Crystal record: NdTlV2O8 (P4/nnc)

The starting structure is that of NdTlMo2O8 (P4/nnc), with Mo replaced by V.

VASP relaxed the atoms and the lattice in PBE+U, with PBE PAW potentials (O, V_pv, Nd_3, Tl_d), a 520 eV cutoff, Gaussian smearing of 0.05 eV, U = 3.25 eV on V d and 4×4×3 k-points along the computed cell's own vectors. r2SCAN was run once at that geometry, with no U, from the same starting spins. The spins are collinear and spin–orbit coupling is left out, so no moment has an orbital part. An atom's moment is the part within a sphere round it, so the atoms' moments needn't add up to the cell's.

Computing times, on virtual CPUs of a shared server
Method | k-points | Work | Runs | Total CPU time
PBE+U (VASP) | 4×4×3 | 1 cell of 24 atoms, relaxed | 4 | 77 min
r2SCAN (VASP) | 4×4×3 | 1 cell of 24 atoms, fixed geometry | 1 | 45 min
A total includes any relaxation, mostly from another method's geometry, and further runs for band edges, spin states, other properties or references, whose cells and meshes can differ.

The 4f electrons of Nd are frozen in the core, as in Nd³⁺, so no computed moment includes theirs. By Hund's rules the free ion has 3.27 μB, from spin and orbit together, and a crystal's field can lower that. The PBE+U formation energy is against the pure elements, each relaxed by the same method but with no U on V. It includes the fitted corrections of Wang et al. (2021) that the Materials Project uses: −0.687 eV for each O and −1.700 eV for each V. In a test on known compounds, such values lay typically 0.05 eV per atom from measured enthalpies, and over 0.18 in one case of ten. It doesn't show whether the crystal is stable against other compounds.

The crystal is tetragonal, P4/nnc (No. 126, origin choice 1), with a = 5.607 Å, c = 9.711 Å. These and the sites are of the conventional cell, and the computed one has 24 atoms.

Element | Site | Position | Spin moment in PBE+U, without the 4f electrons of Nd (μB) | Spin moment in r2SCAN, without the 4f electrons of Nd (μB)
O | 16k | 0.1729, 0.3328, 0.1325 | 0.00 | 0.00
V | 4d | 0, 1/2, 1/4 | 0.00 | 0.00
Nd | 2a | 0, 0, 0 | 0.00 | 0.00
Tl | 2b | 0, 0, 1/2 | 0.00 | 0.00

Net spin moment of the 24-atom cell, without the 4f electrons of Nd: PBE+U gives 0.00 μB, r2SCAN gives 0.00 μB
Formation energy: PBE+U gives −2.395 eV/atom
Volume: PBE+U gives 12.72 Å³ per atom

In PBE+U the state given has no atom with a moment of 0.1 μB or more, and a gap at the computed k-points. Its spins started with sizes of 3 μB on V. The crystal was first relaxed from a start with parallel spins, and two other patterns of signs were then tried at that geometry. Both ended with much the same moments as the first. An order that wasn't tried may lie lower. The relaxation kept the symmetry of the atoms and their starting spins. Any distortions of under 0.02 Å were then averaged out.